Relaxed structures: Ga3Sb2As

In Ga3Sb2As, a fraction x of the As atoms was replaced by P. Every composition used one cell of 12 atoms with 2 of these sites, and the atoms and the lattice relaxed.

Ga3Sb2As (Cm), relaxed in r2SCAN:
{"group": "Cm", "cell": {"a": 7.319, "b": 12.678, "c": 4.229, "beta": 125.28}, "sites": [["As", "2a", 0.4176, 0, 0.251], ["Ga", "2a", 0.1452, 0.5, 0.9785], ["Ga", "4b", 0.1776, 0.1577, 0.0109], ["Sb", "4b", 0.416, 0.3344, 0.2493]]}

Ga6Sb4AsP (Cm), relaxed in PBEsol:
{"group": "Cm", "cell": {"a": 7.248, "b": 12.556, "c": 7.25, "beta": 109.42}, "sites": [["As", "2a", 0.4601, 0.5, 0.8734], ["Ga", "2a", 0.3135, 0.5, 0.5065], ["Ga", "2a", 0.3265, 0, 0.0207], ["Ga", "4b", 0.3391, 0.3422, 0.9936], ["Ga", "4b", 0.3413, 0.1528, 0.4926], ["P", "2a", 0.4586, 0, 0.3747], ["Sb", "4b", 0.4576, 0.3336, 0.3757], ["Sb", "4b", 0.4577, 0.1644, 0.8754]]}

Ga3Sb2P (Cm), relaxed in r2SCAN:
{"group": "Cm", "cell": {"a": 7.225, "b": 12.515, "c": 4.173, "beta": 125.27}, "sites": [["Ga", "2a", 0.1348, 0.5, 0.9681], ["Ga", "4b", 0.1832, 0.1532, 0.0165], ["P", "2a", 0.4179, 0, 0.2513], ["Sb", "4b", 0.4154, 0.3349, 0.2487]]}

Ga3Sb2P (Cm), relaxed in PBEsol:
{"group": "Cm", "cell": {"a": 7.2, "b": 12.472, "c": 4.158, "beta": 125.26}, "sites": [["Ga", "2a", 0.1988, 0.5, 0.0322], ["Ga", "4b", 0.1501, 0.153, 0.9834], ["P", "2a", 0.4145, 0.5, 0.7478], ["Sb", "4b", 0.4183, 0.1652, 0.7516]]}
